Computed properties of TaNi (Pnma)

TaNi was built from TaCo (Pnma) by replacing Co by Ni.

The geometry is from r2SCAN (500 eV cutoff) under symmetry constraints. Values from the hybrid HSE06 and PBEsol follow a separate relaxation.

Computing times, on virtual CPUs of a shared AMD EPYC server
Method | k-points | One run
r2SCAN | 6×9×7 | 59 s on 1 CPU
PBEsol | 6×9×7 | 40 s on 1 CPU
r2SCAN+rVV10 | 6×9×7 | 38 s on 1 CPU
HSE06 | 5×7×6 | 55 s on 4 CPUs
PBEsol+DMFT (w2dynamics) | 10×8×6 | not given
One run is the wall time to compute the 8-atom cell from scratch, at fixed geometry with those k-points, plus any analysis of its bands, orbitals and charges, which differs between methods. DMFT's k-points and times are for primitive cells, which can have fewer atoms, and one run covers its bands and all the iterations of its loop.

A machine-learned potential finds that this structure, once disturbed, distorts and gains at least 28 meV per atom. The properties listed below are for a state with no moment on Ni. HSE06 tends to make a metal's bands too wide and its moments too large, so a GGA is often nearer to measurement. The density of states is a broadened average over interpolated bands, and can be 20% or more from the value at the Fermi level itself.

Formation energy (eV/atom): r2SCAN gives −0.184, HSE06 gives −0.149, PBEsol gives −0.205
Volume per atom (Å³): r2SCAN gives 14.33, HSE06 gives 14.31, PBEsol gives 14.15
Bulk modulus (GPa): PBEsol gives 232
Density of states at E_F (states/eV per atom): r2SCAN gives 0.71, HSE06 gives 0.41, PBEsol gives 0.79
Shear modulus (GPa): PBEsol gives 69

It has no band gap in r2SCAN, and the states at the Fermi level are mainly Ta d and Ni d. It has none in HSE06 either. The machine-learned potential PET-OMat-S disagrees on the shear modulus, giving 49 GPa. The force field EAM has no result, as it relaxes the crystal to another structure. Dynamical mean-field theory (PBEsol+DMFT in w2dynamics; U = 8.5 eV and J = 0.93 eV on Ni d) describes the paramagnet at 600 K. Such results depend on U and J. The paramagnet is a Fermi liquid. It has a mass enhancement of 1.1 and no large unscreened d moment.

At 0 K, PBEsol finds no imaginary vibration at the zone centre, though the machine-learned potential PET-OMat-S finds it unstable, with imaginary vibration in a supercell of 64 atoms (down to 80i cm⁻¹).

data_TaNi
_symmetry_space_group_name_H-M 'Pnma'
_symmetry_Int_Tables_number 62
_cell_length_a 5.754
_cell_length_b 3.945
_cell_length_c 5.051
_cell_angle_alpha 90
_cell_angle_beta 90
_cell_angle_gamma 90
loop_
_atom_site_label
_atom_site_fract_x
_atom_site_fract_y
_atom_site_fract_z
Ni1 0.0466 0.25 0.6408
Ta1 0.1672 0.25 0.1333